Relaxed structures: Al

One point defect at a time was put into pure Al: Al vacancy; N interstitial; H interstitial. The perfect cell has 36 atoms. Its lattice was held, and the atoms relaxed.

A neutral Al vacancy in Al (P63/mmc), 36-atom cell, relaxed in PBEsol (VASP):
{"group": "P-6m2", "cell": {"a": 8.523, "c": 9.342}, "sites": [["Al", "1b", 0, 0, 0.5], ["Al", "1c", "1/3", "2/3", 0], ["Al", "1d", "1/3", "2/3", 0.5], ["Al", "1e", "2/3", "1/3", 0], ["Al", "1f", "2/3", "1/3", 0.5], ["Al", "6l", 0.0014, 0.3307, 0], ["Al", "6m", 0.0004, 0.3319, 0.5], ["Al", "6n", 0.11, 0.22, 0.2459], ["Al", "6n", 0.1114, 0.5557, 0.2506], ["Al", "6n", 0.4436, 0.2218, 0.249]]}

A neutral N interstitial in Al (P63/mmc), 36-atom cell, relaxed in PBEsol (VASP):
{"group": "P3m1", "cell": {"a": 8.523, "c": 9.342}, "sites": [["Al", "1a", 0, 0, 0.1258], ["Al", "1a", 0, 0, 0.6208], ["Al", "1b", "1/3", "2/3", 0.1404], ["Al", "1b", "1/3", "2/3", 0.6266], ["Al", "1c", "2/3", "1/3", 0.1254], ["Al", "1c", "2/3", "1/3", 0.6247], ["Al", "3d", 0.0881, 0.5441, 0.8805], ["Al", "3d", 0.1081, 0.2163, 0.8745], ["Al", "3d", 0.1097, 0.5548, 0.3799], ["Al", "3d", 0.1111, 0.2221, 0.3738], ["Al", "3d", 0.4441, 0.2221, 0.8746], ["Al", "3d", 0.4448, 0.2224, 0.3756], ["Al", "6e", 0.0005, 0.3329, 0.1259], ["Al", "6e", 0.3314, 0.0015, 0.6244], ["N", "1b", "1/3", "2/3", 0.8333]]}

A neutral H interstitial in Al (P63/mmc), 36-atom cell, relaxed in PBEsol (VASP):
{"group": "P-3m1", "cell": {"a": 8.523, "c": 9.342}, "sites": [["Al", "6i", 0.1108, 0.2216, 0.6253], ["Al", "6i", 0.1111, 0.5555, 0.6261], ["Al", "6i", 0.1119, 0.556, 0.1256], ["Al", "6i", 0.1138, 0.2275, 0.1284], ["Al", "6i", 0.2217, 0.4433, 0.8759], ["Al", "6i", 0.2226, 0.4452, 0.3772], ["H", "1a", 0, 0, 0]]}
